Relaxed structures: MgTaRuIr

Films of MgTaRuIr with (110) faces were cut to different thicknesses. Each has the bulk's composition, and bare surfaces. The in-plane lattice was held at the bulk's, and all atoms relaxed.

The (110) surface of MgTaRuIr (F-43m), 6.6 Å film, relaxed in r2SCAN:
12
Lattice="6.2344 0 0 0 4.4084 0 0 0 17.391" pbc="T T F"
Mg 3.092 2.204 5.999
Ir 1.546 0 6.607
Ru 4.672 0 6.598
Ta 0.026 2.204 6.648
Ta 3.127 0 8.696
Mg 6.232 0 8.696
Ru 1.622 2.204 8.696
Ir 4.635 2.204 8.696
Ta 0.026 2.204 10.743
Ir 1.546 0 10.784
Ru 4.672 0 10.793
Mg 3.092 2.204 11.392

The (110) surface of MgTaRuIr (F-43m), 6.6 Å film, relaxed in PBEsol:
12
Lattice="6.2097 0 0 0 4.3909 0 0 0 17.391" pbc="T T F"
Mg 3.084 2.195 5.995
Ir 1.54 0 6.612
Ru 4.656 0 6.611
Ta 0.021 2.195 6.659
Mg 0 0 8.696
Ta 3.114 0 8.696
Ru 1.619 2.195 8.696
Ir 4.609 2.195 8.696
Ta 0.021 2.195 10.732
Ir 1.54 0 10.779
Ru 4.656 0 10.78
Mg 3.084 2.195 11.396

The (110) surface of MgTaRuIr (F-43m), 11.0 Å film, relaxed in r2SCAN:
20
Lattice="6.2344 0 0 0 4.4084 0 0 0 21.7821" pbc="T T F"
Mg 3.093 2.204 6.044
Ir 1.537 0 6.59
Ru 4.678 0 6.581
Ta 0.023 2.204 6.603
Ta 3.122 0 8.612
Mg 6.233 0 8.724
Ru 1.581 2.204 8.678
Ir 4.662 2.204 8.681
Ir 1.572 0 10.891
Ru 4.672 0 10.891
Ta 0.007 2.204 10.891
Mg 3.121 2.204 10.891
Mg 6.233 0 13.058
Ru 1.581 2.204 13.104
Ir 4.662 2.204 13.101
Ta 3.122 0 13.17
Ir 1.537 0 15.192
Ru 4.678 0 15.201
Ta 0.023 2.204 15.179
Mg 3.093 2.204 15.738

The (110) surface of MgTaRuIr (F-43m), 11.0 Å film, relaxed in PBEsol:
20
Lattice="6.2097 0 0 0 4.3909 0 0 0 21.7821" pbc="T T F"
Mg 3.083 2.195 6.033
Ir 1.528 0 6.598
Ru 4.667 0 6.59
Ta 0.015 2.195 6.623
Ta 3.111 0 8.616
Mg 0 0 8.734
Ru 1.579 2.195 8.681
Ir 4.638 2.195 8.689
Ir 1.567 0 10.891
Ru 4.652 0 10.891
Ta 0.007 2.195 10.891
Mg 3.106 2.195 10.891
Mg 0 0 13.048
Ru 1.579 2.195 13.101
Ir 4.638 2.195 13.093
Ta 3.111 0 13.166
Ir 1.528 0 15.184
Ru 4.667 0 15.193
Ta 0.015 2.195 15.159
Mg 3.083 2.195 15.75

The (110) surface of MgTaRuIr (F-43m), 15.4 Å film, relaxed in r2SCAN:
28
Lattice="6.2344 0 0 0 4.4084 0 0 0 26.1731" pbc="T T F"
Mg 3.095 2.204 6.035
Ir 1.537 0 6.583
Ru 4.683 0 6.57
Ta 0.014 2.204 6.596
Ta 3.12 0 8.597
Mg 6.231 0 8.71
Ru 1.58 2.204 8.67
Ir 4.656 2.204 8.672
Ir 1.564 0 10.889
Ru 4.678 0 10.888
Ta 0.004 2.204 10.874
Mg 3.12 2.204 10.881
Mg 0.003 0 13.087
Ta 3.121 0 13.087
Ru 1.565 2.204 13.087
Ir 4.678 2.204 13.087
Ir 1.564 0 15.284
Ru 4.678 0 15.285
Ta 0.004 2.204 15.299
Mg 3.12 2.204 15.292
Mg 6.231 0 17.463
Ru 1.58 2.204 17.503
Ir 4.656 2.204 17.501
Ta 3.12 0 17.576
Ir 1.537 0 19.59
Ru 4.683 0 19.603
Ta 0.014 2.204 19.577
Mg 3.095 2.204 20.138

The (110) surface of MgTaRuIr (F-43m), 15.4 Å film, relaxed in PBEsol:
28
Lattice="6.2097 0 0 0 4.3909 0 0 0 26.1731" pbc="T T F"
Mg 3.082 2.195 6.036
Ir 1.533 0 6.601
Ru 4.662 0 6.597
Ta 0.011 2.195 6.613
Ta 3.107 0 8.615
Mg 6.208 0 8.726
Ru 1.573 2.195 8.683
Ir 4.636 2.195 8.685
Ir 1.56 0 10.897
Ru 4.66 0 10.897
Ta 0.004 2.195 10.88
Mg 3.108 2.195 10.888
Mg 0.005 0 13.087
Ta 3.109 0 13.087
Ru 1.559 2.195 13.087
Ir 4.66 2.195 13.087
Ir 1.56 0 15.276
Ru 4.66 0 15.277
Ta 0.004 2.195 15.293
Mg 3.108 2.195 15.285
Mg 6.208 0 17.447
Ru 1.573 2.195 17.49
Ir 4.636 2.195 17.488
Ta 3.107 0 17.558
Ir 1.533 0 19.572
Ru 4.662 0 19.577
Ta 0.011 2.195 19.56
Mg 3.082 2.195 20.137

The (110) surface of MgTaRuIr (F-43m), 19.8 Å film, relaxed in r2SCAN:
36
Lattice="6.2344 0 0 0 4.4084 0 0 0 30.5641" pbc="T T F"
Mg 3.092 2.204 6.026
Ir 1.533 0 6.585
Ru 4.686 0 6.576
Ta 0.011 2.204 6.582
Ta 3.12 0 8.59
Mg 6.231 0 8.705
Ru 1.577 2.204 8.665
Ir 4.655 2.204 8.666
Ir 1.565 0 10.884
Ru 4.677 0 10.884
Ta 0.002 2.204 10.858
Mg 3.119 2.204 10.871
Mg 0.004 0 13.074
Ta 3.121 0 13.072
Ru 1.562 2.204 13.077
Ir 4.679 2.204 13.076
Ir 1.562 0 15.282
Ru 4.68 0 15.282
Ta 0.005 2.204 15.282
Mg 3.121 2.204 15.282
Mg 0.004 0 17.49
Ta 3.121 0 17.492
Ru 1.562 2.204 17.487
Ir 4.679 2.204 17.488
Ir 1.565 0 19.68
Ru 4.677 0 19.68
Ta 0.002 2.204 19.706
Mg 3.119 2.204 19.693
Mg 6.231 0 21.859
Ru 1.577 2.204 21.899
Ir 4.655 2.204 21.898
Ta 3.12 0 21.974
Ir 1.533 0 23.979
Ru 4.686 0 23.988
Ta 0.011 2.204 23.982
Mg 3.092 2.204 24.539

The (110) surface of MgTaRuIr (F-43m), 19.8 Å film, relaxed in PBEsol:
36
Lattice="6.2097 0 0 0 4.3909 0 0 0 30.5641" pbc="T T F"
Mg 3.082 2.195 6.037
Ir 1.525 0 6.608
Ru 4.668 0 6.607
Ta 0.009 2.195 6.612
Ta 3.106 0 8.613
Mg 6.207 0 8.729
Ru 1.574 2.195 8.683
Ir 4.631 2.195 8.684
Ir 1.558 0 10.896
Ru 4.66 0 10.897
Ta 0.002 2.195 10.871
Mg 3.106 2.195 10.886
Mg 0.005 0 13.081
Ta 3.108 0 13.079
Ru 1.558 2.195 13.083
Ir 4.661 2.195 13.083
Ir 1.556 0 15.282
Ru 4.663 0 15.282
Ta 0.005 2.195 15.282
Mg 3.11 2.195 15.282
Mg 0.005 0 17.483
Ta 3.108 0 17.485
Ru 1.558 2.195 17.481
Ir 4.661 2.195 17.481
Ir 1.558 0 19.668
Ru 4.66 0 19.667
Ta 0.002 2.195 19.693
Mg 3.106 2.195 19.678
Mg 6.207 0 21.835
Ru 1.574 2.195 21.881
Ir 4.631 2.195 21.88
Ta 3.106 0 21.951
Ir 1.525 0 23.956
Ru 4.668 0 23.957
Ta 0.009 2.195 23.952
Mg 3.082 2.195 24.528
